Crystal record: CaSnTe2 (R-3m)

CaSnTe2 was modelled from SrSnTe2 (R-3m) by replacing Sr by Ca.

We optimised the atoms and lattice with plane-wave r2SCAN in VASP, keeping the symmetry. We then ran the hybrid HSE06 (VASP) on the result.

Computing times, on virtual CPUs of a shared Intel Xeon server
Method | k-points | One run
r2SCAN (VASP) | 8×8×8 | 3.3 min on 1 CPU
rSCAN (VASP) | 8×8×8 | 3.6 min on 1 CPU
mBEEF (VASP) | 8×8×8 | 4.2 min on 1 CPU
HSE06 (VASP) | 4×4×4 | 3.9 min on 4 CPUs
DD-r2SCANH (VASP) | 4×4×4 | 2.9 min on 4 CPUs
One run is the wall time to compute the 4-atom cell from scratch, at fixed geometry with those k-points, plus any analysis of its bands, orbitals and charges, which differs between methods. One run of DD-r2SCANH (VASP) leaves out the run for its permittivity.

Spin-orbit coupling is left out of the gap, though the crystal holds Te. A mobility here is the drift mobility that phonons alone allow, with no impurities, defects or alloy disorder; a Hall mobility can be 0.6 to 2 times that. It is from the Boltzmann equation at the r2SCAN geometry, with bands fitted to a separate HSE06 run and spin–orbit coupling added. The phonons and couplings are PBEsol's, as the program for them takes no meta-GGA. The phonons are adjusted to match the speeds of sound and zone-centre vibrations of r2SCAN (VASP), and PBEsol's permittivity is lowered by a rule tuned to measured ones. In tests with r2SCAN the mobility was 0.7 to 1.2 times the highest measured one for the purest crystals (Si, Ge, GaAs and InP). Across 33 crystals this ratio was typically 1.3, as it was with PBEsol, and between 0.8 and 5 in four cases out of five. A change of under about 10% can be numerical.

Band gap (eV): r2SCAN gives 1.37, HSE06 gives 1.54
Formation energy (eV/atom): r2SCAN gives −1.045
Volume per atom (Å³): r2SCAN gives 32.98
Electron mobility at 300 K (mean over directions), in cm²/(V s): r2SCAN gives 148

In r2SCAN the gap is direct; the valence edge is mainly Te p and Sn s; the conduction edge is mainly Sn p and Te s. PBEsol in the program Quantum ESPRESSO disagrees on the band gap, giving 0.97 eV.

At 0 K, r2SCAN finds no imaginary vibration at the zone centre.

The crystal is trigonal (R-3m). Its primitive cell in POSCAR format:
CaSnTe2
1.0
4.5208 0 0
-2.2604 -3.9151 0
0 2.6101 -7.4531
Ca Sn Te
1 1 2
Direct
0 0 0
0.5 0 0.5
0.7496 0.4992 0.2488
0.2504 0.5008 0.7512